Relaxed structures: HfNb2C3

Films of HfNb2C3 with (10-10) faces were cut to different thicknesses. Each has the bulk's composition, and bare surfaces. Indices refer to the conventional cell of the ordered crystal (P-3m1). On the cubic axes of the simpler crystal in which Nb and Hf aren't told apart, (10-10) is of the type {211}. The in-plane lattice was held at the bulk's, and all atoms relaxed.

HfNb2C3 (P-3m1), relaxed in PBEsol:
{"group": "P-3m1", "cell": {"a": 3.184, "c": 7.783}, "sites": [["C", "1b", 0, 0, 0.5], ["C", "2d", "1/3", "2/3", 0.8274], ["Hf", "1a", 0, 0, 0], ["Nb", "2d", "1/3", "2/3", 0.3394]]}

HfNb2C3 (P-3m1), relaxed in r2SCAN+SOC:
{"group": "P-3m1", "cell": {"a": 3.207, "c": 7.831}, "sites": [["C", "1b", 0, 0, 0.5], ["C", "2d", "1/3", "2/3", 0.8282], ["Hf", "1a", 0, 0, 0], ["Nb", "2d", "1/3", "2/3", 0.3402]]}

The (10-10) surface of HfNb2C3 (P-3m1), 5.5 Å film, relaxed in r2SCAN:
12
Lattice="3.2084 0 0 0 7.831 0 0 0 17.5956" pbc="T T F"
C 0 6.532 6.656
Nb 0 2.639 6.795
C 1.604 3.815 7.376
Hf 1.604 7.75 7.359
Nb 0 5.262 8.147
C 0 1.339 8.368
C 1.604 6.492 9.228
Nb 1.604 2.569 9.449
Hf 0 0.081 10.236
C 0 4.016 10.219
Nb 1.604 5.192 10.801
C 1.604 1.299 10.939

The (10-10) surface of HfNb2C3 (P-3m1), 5.5 Å film, relaxed in PBEsol:
12
Lattice="3.1839 0 0 0 7.7829 0 0 0 17.5956" pbc="T T F"
C 0 6.476 6.662
Nb 0 2.627 6.795
C 1.592 3.801 7.389
Hf 1.592 7.699 7.379
Nb 0 5.211 8.18
C 0 1.325 8.365
C 1.592 6.458 9.23
Nb 1.592 2.572 9.415
Hf 0 0.084 10.217
C 0 3.982 10.207
Nb 1.592 5.156 10.801
C 1.592 1.307 10.934

The (10-10) surface of HfNb2C3 (P-3m1), 5.5 Å film, relaxed in r2SCAN+SOC:
12
Lattice="3.2073 0 0 0 7.8308 0 0 0 17.5956" pbc="T T F"
C 0 6.534 6.658
Nb 0 2.638 6.794
C 1.604 3.815 7.376
Hf 1.604 7.75 7.361
Nb 0 5.261 8.146
C 0 1.338 8.367
C 1.604 6.493 9.229
Nb 1.604 2.57 9.449
Hf 0 0.081 10.235
C 0 4.016 10.219
Nb 1.604 5.193 10.801
C 1.604 1.297 10.938

The (10-10) surface of HfNb2C3 (P-3m1), 8.3 Å film, relaxed in r2SCAN:
18
Lattice="3.2084 0 0 0 7.831 0 0 0 20.3529" pbc="T T F"
Nb 0 2.644 6.748
C 0 6.495 6.661
Hf 1.604 7.722 7.35
C 1.604 3.804 7.4
Nb 0 5.249 8.17
C 0 1.367 8.304
C 1.604 6.511 9.219
Nb 1.604 2.632 9.388
Hf 0 0 10.176
C 0 3.916 10.176
Nb 1.604 5.199 10.965
C 1.604 1.32 11.134
C 0 6.464 12.049
Nb 0 2.582 12.183
Hf 1.604 0.109 13.003
C 1.604 4.027 12.953
Nb 0 5.187 13.605
C 0 1.336 13.692

The (10-10) surface of HfNb2C3 (P-3m1), 8.3 Å film, relaxed in PBEsol:
18
Lattice="3.1839 0 0 0 7.7829 0 0 0 20.3529" pbc="T T F"
C 0 6.44 6.68
Nb 0 2.638 6.762
C 1.592 3.794 7.414
Hf 1.592 7.672 7.382
Nb 0 5.2 8.218
C 0 1.355 8.31
C 1.592 6.466 9.226
Nb 1.592 2.612 9.38
Hf 0 0 10.176
C 0 3.891 10.176
Nb 1.592 5.171 10.973
C 1.592 1.317 11.127
C 0 6.428 12.043
Nb 0 2.583 12.134
C 1.592 3.988 12.939
Hf 1.592 0.11 12.971
Nb 0 5.145 13.591
C 0 1.343 13.673

The (10-10) surface of HfNb2C3 (P-3m1), 8.3 Å film, relaxed in r2SCAN+SOC:
18
Lattice="3.2073 0 0 0 7.8308 0 0 0 20.3529" pbc="T T F"
Nb 0 2.643 6.749
C 0 6.498 6.662
C 1.604 3.804 7.4
Hf 1.604 7.723 7.352
Nb 0 5.25 8.17
C 0 1.366 8.305
C 1.604 6.512 9.219
Nb 1.604 2.631 9.388
Hf 0 0 10.176
C 0 3.915 10.176
Nb 1.604 5.2 10.965
C 1.604 1.319 11.134
C 0 6.465 12.048
Nb 0 2.581 12.183
Hf 1.604 0.108 13.001
C 1.604 4.027 12.953
Nb 0 5.188 13.604
C 0 1.332 13.69

The (10-10) surface of HfNb2C3 (P-3m1), 11.0 Å film, relaxed in r2SCAN:
24
Lattice="3.2084 0 0 0 7.831 0 0 0 23.1103" pbc="T T F"
Nb 0 2.652 6.728
C 0 6.486 6.658
Hf 1.604 7.712 7.337
C 1.604 3.802 7.389
Nb 0 5.242 8.173
C 0 1.368 8.278
C 1.604 6.506 9.209
Nb 1.604 2.64 9.369
C 0 3.905 10.192
Hf 0 7.827 10.159
Nb 1.604 5.204 10.999
C 1.604 1.346 11.103
C 0 6.485 12.007
Nb 0 2.627 12.112
C 1.604 3.926 12.918
Hf 1.604 0.004 12.951
Nb 0 5.191 13.741
C 0 1.325 13.902
C 1.604 6.463 14.832
Nb 1.604 2.589 14.937
C 0 4.029 15.721
Hf 0 0.119 15.774
Nb 1.604 5.179 16.382
C 1.604 1.346 16.452

The (10-10) surface of HfNb2C3 (P-3m1), 11.0 Å film, relaxed in PBEsol:
24
Lattice="3.1839 0 0 0 7.7829 0 0 0 23.1103" pbc="T T F"
C 0 6.431 6.69
Nb 0 2.644 6.751
C 1.592 3.789 7.408
Hf 1.592 7.664 7.382
Nb 0 5.192 8.235
C 0 1.355 8.298
C 1.592 6.459 9.228
Nb 1.592 2.618 9.369
C 0 3.88 10.198
Hf 0 7.779 10.173
Nb 1.592 5.172 11.017
C 1.592 1.341 11.105
C 0 6.442 12.005
Nb 0 2.611 12.094
Hf 1.592 0.004 12.938
C 1.592 3.903 12.912
Nb 0 5.165 13.741
C 0 1.324 13.882
C 1.592 6.428 14.813
Nb 1.592 2.591 14.875
Hf 0 0.119 15.728
C 0 3.994 15.702
C 1.592 1.352 16.421
Nb 1.592 5.139 16.359

The (10-10) surface of HfNb2C3 (P-3m1), 11.0 Å film, relaxed in r2SCAN+SOC:
24
Lattice="3.2073 0 0 0 7.8308 0 0 0 23.1103" pbc="T T F"
Nb 0 2.651 6.729
C 0 6.489 6.66
Hf 1.604 7.713 7.339
C 1.604 3.802 7.389
Nb 0 5.243 8.173
C 0 1.367 8.28
C 1.604 6.507 9.21
Nb 1.604 2.639 9.369
C 0 3.905 10.192
Hf 0 7.827 10.16
Nb 1.604 5.204 10.998
C 1.604 1.345 11.103
C 0 6.486 12.007
Nb 0 2.627 12.112
C 1.604 3.925 12.918
Hf 1.604 0.003 12.95
Nb 0 5.191 13.741
C 0 1.324 13.901
C 1.604 6.464 14.831
Nb 1.604 2.588 14.937
C 0 4.029 15.721
Hf 0 0.118 15.771
Nb 1.604 5.18 16.381
C 1.604 1.342 16.45
